Relaxed structures: Cs2ZnBr4

A uniaxial stress strained Cs2ZnBr4 along [010]. Positive strain is tensile. The atoms and the rest of the lattice relaxed, so that the only stress is the imposed one.

Cs2ZnBr4 (Pnma), relaxed in r2SCAN (VASP):
{"group": "Pnma", "cell": {"a": 10.304, "b": 7.745, "c": 13.54}, "sites": [["Br", "4c", 0.0053, 0.25, 0.3974], ["Br", "4c", 0.1903, 0.75, 0.0908], ["Br", "8d", 0.171, 0.004, 0.8468], ["Cs", "4c", 0.0248, 0.75, 0.3312], ["Cs", "4c", 0.136, 0.25, 0.0992], ["Zn", "4c", 0.2372, 0.25, 0.4211]]}

Cs2ZnBr4 (Pnma), +0.5% uniaxial strain along [010], relaxed in r2SCAN (VASP):
{"group": "Pnma", "cell": {"a": 10.289, "b": 7.787, "c": 13.521}, "sites": [["Br", "4c", 0.0049, 0.25, 0.3975], ["Br", "4c", 0.1895, 0.75, 0.0907], ["Br", "8d", 0.1717, 0.0032, 0.8467], ["Cs", "4c", 0.0244, 0.75, 0.3309], ["Cs", "4c", 0.1358, 0.25, 0.0993], ["Zn", "4c", 0.2371, 0.25, 0.4212]]}

Cs2ZnBr4 (Pnma), +0.5% uniaxial strain along [010], relaxed in PBE (GPAW):
{"group": "Pnma", "cell": {"a": 10.444, "b": 7.916, "c": 14.007}, "sites": [["Br", "4c", 0.0056, 0.25, 0.4031], ["Br", "4c", 0.1946, 0.75, 0.0918], ["Br", "8d", 0.1704, 0.0016, 0.853], ["Cs", "4c", 0.0252, 0.75, 0.3291], ["Cs", "4c", 0.1346, 0.25, 0.0904], ["Zn", "4c", 0.2364, 0.25, 0.4248]]}

Cs2ZnBr4 (Pnma), +1% uniaxial strain along [010], relaxed in r2SCAN (VASP):
{"group": "Pnma", "cell": {"a": 10.276, "b": 7.826, "c": 13.502}, "sites": [["Br", "4c", 0.0044, 0.25, 0.3974], ["Br", "4c", 0.1888, 0.75, 0.0905], ["Br", "8d", 0.1723, 0.0025, 0.8464], ["Cs", "4c", 0.024, 0.75, 0.3308], ["Cs", "4c", 0.1354, 0.25, 0.0992], ["Zn", "4c", 0.2368, 0.25, 0.421]]}

Cs2ZnBr4 (Pnma), +1% uniaxial strain along [010], relaxed in PBE (GPAW):
{"group": "Pnma", "cell": {"a": 10.43, "b": 7.955, "c": 13.987}, "sites": [["Br", "4c", 0.0053, 0.25, 0.403], ["Br", "4c", 0.1942, 0.75, 0.0918], ["Br", "8d", 0.1707, 0.0009, 0.8529], ["Cs", "4c", 0.0252, 0.75, 0.3289], ["Cs", "4c", 0.1345, 0.25, 0.0905], ["Zn", "4c", 0.2364, 0.25, 0.4247]]}

Cs2ZnBr4 (Pnma), +1.5% uniaxial strain along [010], relaxed in r2SCAN (VASP):
{"group": "Pnma", "cell": {"a": 10.262, "b": 7.865, "c": 13.49}, "sites": [["Br", "4c", 0.004, 0.25, 0.3974], ["Br", "4c", 0.1881, 0.75, 0.0902], ["Br", "8d", 0.1728, 0.0019, 0.8462], ["Cs", "4c", 0.0237, 0.75, 0.3307], ["Cs", "4c", 0.1351, 0.25, 0.0992], ["Zn", "4c", 0.2367, 0.25, 0.4208]]}

Cs2ZnBr4 (Pnma), +1.5% uniaxial strain along [010], relaxed in PBE (GPAW):
{"group": "Pnma", "cell": {"a": 10.417, "b": 7.995, "c": 13.967}, "sites": [["Br", "4c", 0.0049, 0.25, 0.403], ["Br", "4c", 0.1938, 0.75, 0.0918], ["Br", "8d", 0.171, 0.0001, 0.8527], ["Cs", "4c", 0.0251, 0.75, 0.3288], ["Cs", "4c", 0.1343, 0.25, 0.0905], ["Zn", "4c", 0.2362, 0.25, 0.4246]]}

Cs2ZnBr4 (Pnma), +1.5% uniaxial strain along [010], other dimensions held, relaxed in r2SCAN (VASP):
{"group": "Pnma", "cell": {"a": 10.291, "b": 7.865, "c": 13.545}, "sites": [["Br", "4c", 0.0052, 0.25, 0.3978], ["Br", "4c", 0.1889, 0.75, 0.0902], ["Br", "8d", 0.1721, 0.0018, 0.8467], ["Cs", "4c", 0.0239, 0.75, 0.3304], ["Cs", "4c", 0.1357, 0.25, 0.0987], ["Zn", "4c", 0.2374, 0.25, 0.4209]]}

Cs2ZnBr4 (Pnma), +1.5% uniaxial strain along [010], other dimensions held, relaxed in PBE (GPAW):
{"group": "Pnma", "cell": {"a": 10.458, "b": 7.995, "c": 14.027}, "sites": [["Br", "4c", 0.0057, 0.25, 0.4036], ["Br", "4c", 0.1946, 0.75, 0.0918], ["Br", "8d", 0.1711, 0, 0.8534], ["Cs", "4c", 0.0251, 0.75, 0.3286], ["Cs", "4c", 0.1341, 0.25, 0.0895], ["Zn", "4c", 0.2362, 0.25, 0.425]]}
